Crystal record: HfScTa4 (F-43m)

This crystal was modelled from HfZrTa4 (F-43m) by replacing Zr by Sc.

Structure relaxed by r2SCAN in a DFT program. Relaxed separately: the hybrid HSE06.

Computing times, on virtual CPUs of a shared AMD EPYC server
Method | k-points | One run
r2SCAN | 9×9×9 | 43 s on 1 CPU
r2SCAN+rVV10+SOC | 9×9×9 | 1.7 min on 1 CPU
HSE06 | 7×7×7 | 45 s on 6 CPUs
One run is the wall time to compute the 6-atom cell from scratch, at fixed geometry with those k-points, plus any analysis of its bands, orbitals and charges, which differs between methods.

The plasma energy is the unscreened one, from the bands' slopes on the Fermi surface, which was sampled on a fine grid of its own, and not on the k-mesh. It is not the plasmon's energy, which is shifted by transitions between bands. Among metals that have been measured, Drude fits to optical data mostly come within 10% of such values for simple and noble metals. They are up to about 40% lower for transition metals and their compounds, and lower still for strongly correlated ones. Spin-orbit coupling can matter with Hf and Ta: in tests on metals with 5d elements, it lowered the plasma energy by 5% typically and 17% at most. The product ρλ of resistivity and mean free path follows from the Fermi surface alone, which was sampled on a fine grid of its own, and not on the k-mesh. It assumes one mean free path λ for all electrons, and gives neither ρ nor λ by itself. The smaller it is, the less resistivity a thin film's or wire's surfaces add. As a guide to real films it is rough: among metals that have been measured, fits to resistivity against thickness match it for some, and are larger for most, at times tenfold. Spin-orbit coupling can matter with Hf and Ta: in tests on W and Pt, it raised ρλ by 10 to 25%. HSE06 tends to make a metal's bands too wide and its moments too large, so a GGA is often nearer to measurement.

The crystal is cubic (F-43m). Its primitive cell in extended XYZ format, in Å:
6
Lattice="0 3.9273 3.9273 3.9273 0 3.9273 3.9273 3.9273 0" pbc="T T T"
Sc 5.891 5.891 5.891
Hf 0 0 0
Ta 4.912 2.943 4.912
Ta 4.912 4.912 2.943
Ta 2.943 2.943 2.943
Ta 2.943 4.912 4.912

Property | r2SCAN | HSE06
Formation energy (eV/atom) | 0.194 | 0.216
Volume per atom (Å³) | 20.19 | 20.32
Drude plasma energy (mean over directions), in eV | 4.21 | n/a
Resistivity times mean free path, ρλ (mean over directions), in 10⁻¹⁶ Ω m² | 7.32 | n/a

It has no band gap in r2SCAN, and the states at the Fermi level are mainly Ta d and Hf d. It has none in HSE06 either.

At 0 K, PBEsol in a DFT program finds a vibration that is very soft or unstable. In r2SCAN it is unstable against its elements.